Relaxed structures: VNbO4

Hydrostatic pressure was applied to VNbO4. The atoms and the lattice relaxed at each pressure.

VNbO4 (Cmmm), at 4 GPa, spin-polarized, relaxed in PBEsol (VASP):
{"group": "Cmmm", "cell": {"a": 6.535, "b": 6.621, "c": 2.937}, "sites": [["Nb", "2c", 0, 0.5, 0.5], ["O", "4h", 0.1966, 0, 0.5], ["O", "4i", 0, 0.2951, 0], ["V", "2a", 0, 0, 0]]}

VNbO4 (Cmmm), at 8 GPa, spin-polarized, relaxed in PBEsol (VASP):
{"group": "Cmmm", "cell": {"a": 6.504, "b": 6.586, "c": 2.921}, "sites": [["Nb", "2c", 0, 0.5, 0.5], ["O", "4h", 0.1967, 0, 0.5], ["O", "4i", 0, 0.2939, 0], ["V", "2a", 0, 0, 0]]}

VNbO4 (Cmmm), at 16 GPa, spin-polarized, relaxed in PBEsol (VASP):
{"group": "Cmmm", "cell": {"a": 6.449, "b": 6.528, "c": 2.89}, "sites": [["Nb", "2c", 0, 0.5, 0.5], ["O", "4h", 0.1968, 0, 0.5], ["O", "4i", 0, 0.2917, 0], ["V", "2a", 0, 0, 0]]}
